Relaxed structures: HfZrTi2Si8

Biaxial strain was applied to HfZrTi2Si8 in the (100) plane. Positive strain is tensile. Indices refer to the conventional cell of the ordered crystal (Pm). The atoms and the rest of the lattice relaxed, so that the only stress is the imposed one.

HfZrTi2Si8 (Pm), -1.6% biaxial strain in the (100) plane, relaxed in r2SCAN (VASP):
{"group": "Pm", "cell": {"a": 7.206, "b": 3.551, "c": 7.286, "beta": 104.11}, "sites": [["Hf", "1b", 0.2073, 0.5, 0.5504], ["Si", "1a", 0.1148, 0, 0.2721], ["Si", "1a", 0.1152, 0, 0.7856], ["Si", "1a", 0.4937, 0, 0.1269], ["Si", "1a", 0.5053, 0, 0.6218], ["Si", "1b", 0.4913, 0.5, 0.8767], ["Si", "1b", 0.5041, 0.5, 0.3731], ["Si", "1b", 0.8883, 0.5, 0.2309], ["Si", "1b", 0.8885, 0.5, 0.713], ["Ti", "1a", 0.7905, 0, 0.4465], ["Ti", "1b", 0.2085, 0.5, 0.0536], ["Zr", "1a", 0.7926, 0, 0.9494]]}

HfZrTi2Si8 (Pm), -1.6% biaxial strain in the (100) plane, relaxed in PBEsol (VASP):
{"group": "Pm", "cell": {"a": 7.084, "b": 3.545, "c": 7.277, "beta": 104.34}, "sites": [["Hf", "1b", 0.2049, 0.5, 0.5497], ["Si", "1a", 0.119, 0, 0.2726], ["Si", "1a", 0.1195, 0, 0.7874], ["Si", "1a", 0.4942, 0, 0.1272], ["Si", "1a", 0.506, 0, 0.622], ["Si", "1b", 0.4912, 0.5, 0.8768], ["Si", "1b", 0.5043, 0.5, 0.3729], ["Si", "1b", 0.8832, 0.5, 0.2296], ["Si", "1b", 0.8835, 0.5, 0.7116], ["Ti", "1a", 0.7925, 0, 0.4469], ["Ti", "1b", 0.2068, 0.5, 0.0533], ["Zr", "1a", 0.7949, 0, 0.9499]]}

HfZrTi2Si8 (Pm), -0.8% biaxial strain in the (100) plane, relaxed in r2SCAN (VASP):
{"group": "Pm", "cell": {"a": 7.249, "b": 3.58, "c": 7.264, "beta": 104.13}, "sites": [["Hf", "1b", 0.5508, 0.5, 0.2083], ["Si", "1a", 0.1268, 0, 0.4934], ["Si", "1a", 0.2718, 0, 0.1133], ["Si", "1a", 0.6215, 0, 0.5045], ["Si", "1a", 0.7851, 0, 0.1136], ["Si", "1b", 0.2314, 0.5, 0.8898], ["Si", "1b", 0.3732, 0.5, 0.5043], ["Si", "1b", 0.7134, 0.5, 0.8901], ["Si", "1b", 0.877, 0.5, 0.4921], ["Ti", "1a", 0.4463, 0, 0.7894], ["Ti", "1b", 0.0537, 0.5, 0.2095], ["Zr", "1a", 0.949, 0, 0.7917]]}

HfZrTi2Si8 (Pm), -0.8% biaxial strain in the (100) plane, relaxed in PBEsol (VASP):
{"group": "Pm", "cell": {"a": 7.142, "b": 3.573, "c": 7.237, "beta": 104.36}, "sites": [["Hf", "1b", 0.2059, 0.5, 0.5501], ["Si", "1a", 0.1177, 0, 0.2723], ["Si", "1a", 0.118, 0, 0.7868], ["Si", "1a", 0.4937, 0, 0.127], ["Si", "1a", 0.5051, 0, 0.6217], ["Si", "1b", 0.4921, 0.5, 0.8771], ["Si", "1b", 0.5047, 0.5, 0.373], ["Si", "1b", 0.8847, 0.5, 0.2301], ["Si", "1b", 0.885, 0.5, 0.7122], ["Ti", "1a", 0.7917, 0, 0.4468], ["Ti", "1b", 0.2076, 0.5, 0.0533], ["Zr", "1a", 0.794, 0, 0.9496]]}

HfZrTi2Si8 (Pm), +0.8% biaxial strain in the (100) plane, relaxed in r2SCAN (VASP):
{"group": "Pm", "cell": {"a": 7.182, "b": 3.637, "c": 7.382, "beta": 104.17}, "sites": [["Hf", "1b", 0.5514, 0.5, 0.2103], ["Si", "1a", 0.1267, 0, 0.4931], ["Si", "1a", 0.2711, 0, 0.1107], ["Si", "1a", 0.6211, 0, 0.503], ["Si", "1a", 0.7838, 0, 0.1107], ["Si", "1b", 0.2323, 0.5, 0.8926], ["Si", "1b", 0.3732, 0.5, 0.5044], ["Si", "1b", 0.7145, 0.5, 0.893], ["Si", "1b", 0.8775, 0.5, 0.4936], ["Ti", "1a", 0.4461, 0, 0.7873], ["Ti", "1b", 0.0538, 0.5, 0.2113], ["Zr", "1a", 0.9486, 0, 0.79]]}

HfZrTi2Si8 (Pm), +0.8% biaxial strain in the (100) plane, relaxed in PBEsol (VASP):
{"group": "Pm", "cell": {"a": 7.162, "b": 3.631, "c": 7.257, "beta": 104.39}, "sites": [["Hf", "1b", 0.5507, 0.5, 0.2078], ["Si", "1a", 0.1268, 0, 0.4929], ["Si", "1a", 0.2715, 0, 0.1151], ["Si", "1a", 0.6211, 0, 0.5033], ["Si", "1a", 0.7856, 0, 0.115], ["Si", "1b", 0.231, 0.5, 0.8874], ["Si", "1b", 0.3732, 0.5, 0.5053], ["Si", "1b", 0.7132, 0.5, 0.8879], ["Si", "1b", 0.8778, 0.5, 0.4939], ["Ti", "1a", 0.4466, 0, 0.7898], ["Ti", "1b", 0.0534, 0.5, 0.2092], ["Zr", "1a", 0.9491, 0, 0.7923]]}

HfZrTi2Si8 (Pm), +1.6% biaxial strain in the (100) plane, relaxed in r2SCAN (VASP):
{"group": "Pm", "cell": {"a": 7.15, "b": 3.666, "c": 7.44, "beta": 104.19}, "sites": [["Hf", "1b", 0.5516, 0.5, 0.2113], ["Si", "1a", 0.1268, 0, 0.493], ["Si", "1a", 0.2708, 0, 0.1095], ["Si", "1a", 0.6209, 0, 0.5024], ["Si", "1a", 0.7832, 0, 0.1093], ["Si", "1b", 0.2327, 0.5, 0.8939], ["Si", "1b", 0.3731, 0.5, 0.5044], ["Si", "1b", 0.715, 0.5, 0.8943], ["Si", "1b", 0.8777, 0.5, 0.4942], ["Ti", "1a", 0.446, 0, 0.7864], ["Ti", "1b", 0.0539, 0.5, 0.2122], ["Zr", "1a", 0.9484, 0, 0.7892]]}

HfZrTi2Si8 (Pm), +1.6% biaxial strain in the (100) plane, relaxed in PBEsol (VASP):
{"group": "Pm", "cell": {"a": 7.128, "b": 3.66, "c": 7.315, "beta": 104.42}, "sites": [["Hf", "1b", 0.551, 0.5, 0.2087], ["Si", "1a", 0.1267, 0, 0.4926], ["Si", "1a", 0.2712, 0, 0.1139], ["Si", "1a", 0.6208, 0, 0.5025], ["Si", "1a", 0.7849, 0, 0.1136], ["Si", "1b", 0.2314, 0.5, 0.8887], ["Si", "1b", 0.3732, 0.5, 0.5055], ["Si", "1b", 0.7138, 0.5, 0.8893], ["Si", "1b", 0.8781, 0.5, 0.4948], ["Ti", "1a", 0.4465, 0, 0.789], ["Ti", "1b", 0.0534, 0.5, 0.2099], ["Zr", "1a", 0.9489, 0, 0.7915]]}

HfZrTi2Si8 (Pm), +1.6% biaxial strain in the (100) plane, other dimensions held, relaxed in r2SCAN (VASP):
{"group": "Pm", "cell": {"a": 7.222, "b": 3.666, "c": 7.44, "beta": 104.37}, "sites": [["Hf", "1b", 0.5515, 0.5, 0.2109], ["Si", "1a", 0.1268, 0, 0.4934], ["Si", "1a", 0.271, 0, 0.11], ["Si", "1a", 0.6209, 0, 0.5028], ["Si", "1a", 0.7832, 0, 0.1098], ["Si", "1b", 0.2325, 0.5, 0.8934], ["Si", "1b", 0.3731, 0.5, 0.504], ["Si", "1b", 0.715, 0.5, 0.8939], ["Si", "1b", 0.8777, 0.5, 0.4938], ["Ti", "1a", 0.446, 0, 0.7864], ["Ti", "1b", 0.0539, 0.5, 0.2122], ["Zr", "1a", 0.9484, 0, 0.7896]]}

HfZrTi2Si8 (Pm), +1.6% biaxial strain in the (100) plane, other dimensions held, relaxed in PBEsol (VASP):
{"group": "Pm", "cell": {"a": 7.206, "b": 3.66, "c": 7.315, "beta": 104.59}, "sites": [["Hf", "1b", 0.5509, 0.5, 0.2083], ["Si", "1a", 0.1268, 0, 0.4931], ["Si", "1a", 0.2715, 0, 0.1145], ["Si", "1a", 0.6209, 0, 0.503], ["Si", "1a", 0.785, 0, 0.1142], ["Si", "1b", 0.2312, 0.5, 0.8882], ["Si", "1b", 0.3731, 0.5, 0.5049], ["Si", "1b", 0.7137, 0.5, 0.8888], ["Si", "1b", 0.878, 0.5, 0.4942], ["Ti", "1a", 0.4465, 0, 0.789], ["Ti", "1b", 0.0535, 0.5, 0.21], ["Zr", "1a", 0.949, 0, 0.7919]]}
